Relaxed structures: ScAl3

One point defect at a time was put into ScAl3: Al vacancy; Sc-on-Al antisite; Sc vacancy. The perfect cell has 32 atoms. Its lattice was held, and the atoms relaxed.

A neutral Al vacancy in ScAl3 (Pm-3m), 32-atom cell, relaxed in r2SCAN (VASP):
{"group": "P4/mmm", "cell": {"a": 8.17, "c": 8.17}, "sites": [["Al", "1b", 0, 0, 0.5], ["Al", "1c", 0.5, 0.5, 0], ["Al", "1d", 0.5, 0.5, 0.5], ["Al", "2e", 0, 0.5, 0.5], ["Al", "2f", 0, 0.5, 0], ["Al", "8s", 0, 0.2472, 0.2477], ["Al", "8t", 0.2495, 0.5, 0.2506], ["Sc", "4j", 0.2513, 0.2513, 0], ["Sc", "4k", 0.249, 0.249, 0.5]]}

A neutral Al vacancy in ScAl3 (Pm-3m), 32-atom cell, relaxed in PBEsol (VASP):
{"group": "P4/mmm", "cell": {"a": 8.145, "c": 8.145}, "sites": [["Al", "1b", 0, 0, 0.5], ["Al", "1c", 0.5, 0.5, 0], ["Al", "1d", 0.5, 0.5, 0.5], ["Al", "2e", 0, 0.5, 0.5], ["Al", "2f", 0, 0.5, 0], ["Al", "8s", 0, 0.2463, 0.2466], ["Al", "8t", 0.2494, 0.5, 0.2506], ["Sc", "4j", 0.2518, 0.2518, 0], ["Sc", "4k", 0.2488, 0.2488, 0.5]]}

A neutral Sc-on-Al antisite in ScAl3 (Pm-3m), 32-atom cell, relaxed in r2SCAN (VASP):
{"group": "P4/mmm", "cell": {"a": 8.17, "c": 8.17}, "sites": [["Al", "1b", 0, 0, 0.5], ["Al", "1c", 0.5, 0.5, 0], ["Al", "1d", 0.5, 0.5, 0.5], ["Al", "2e", 0, 0.5, 0.5], ["Al", "2f", 0, 0.5, 0], ["Al", "8s", 0, 0.2524, 0.2506], ["Al", "8t", 0.2498, 0.5, 0.2527], ["Sc", "1a", 0, 0, 0], ["Sc", "4j", 0.2566, 0.2566, 0], ["Sc", "4k", 0.2506, 0.2506, 0.5]]}

A neutral Sc-on-Al antisite in ScAl3 (Pm-3m), 32-atom cell, relaxed in PBEsol (VASP):
{"group": "P4/mmm", "cell": {"a": 8.145, "c": 8.145}, "sites": [["Al", "1b", 0, 0, 0.5], ["Al", "1c", 0.5, 0.5, 0], ["Al", "1d", 0.5, 0.5, 0.5], ["Al", "2e", 0, 0.5, 0.5], ["Al", "2f", 0, 0.5, 0], ["Al", "8s", 0, 0.2514, 0.2502], ["Al", "8t", 0.2497, 0.5, 0.2526], ["Sc", "1a", 0, 0, 0], ["Sc", "4j", 0.2566, 0.2566, 0], ["Sc", "4k", 0.2506, 0.2506, 0.5]]}

A neutral Sc vacancy in ScAl3 (Pm-3m), 32-atom cell, relaxed in r2SCAN (VASP):
{"group": "Pm-3m", "cell": {"a": 8.17}, "sites": [["Al", "12i", 0, 0.2441, 0.2441], ["Al", "12j", 0.2486, 0.2486, 0.5], ["Sc", "1b", 0.5, 0.5, 0.5], ["Sc", "3c", 0, 0.5, 0.5], ["Sc", "3d", 0, 0, 0.5]]}

A neutral Sc vacancy in ScAl3 (Pm-3m), 32-atom cell, relaxed in PBEsol (VASP):
{"group": "Pm-3m", "cell": {"a": 8.145}, "sites": [["Al", "12i", 0, 0.2443, 0.2443], ["Al", "12j", 0.2486, 0.2486, 0.5], ["Sc", "1b", 0.5, 0.5, 0.5], ["Sc", "3c", 0, 0.5, 0.5], ["Sc", "3d", 0, 0, 0.5]]}

A neutral Sc vacancy in ScAl3 (Pm-3m), 32-atom cell, relaxed in LDA (Quantum ESPRESSO):
{"group": "Pm-3m", "cell": {"a": 8.057}, "sites": [["Al", "12i", 0, 0.2445, 0.2445], ["Al", "12j", 0.2486, 0.2486, 0.5], ["Sc", "1b", 0.5, 0.5, 0.5], ["Sc", "3c", 0, 0.5, 0.5], ["Sc", "3d", 0, 0, 0.5]]}
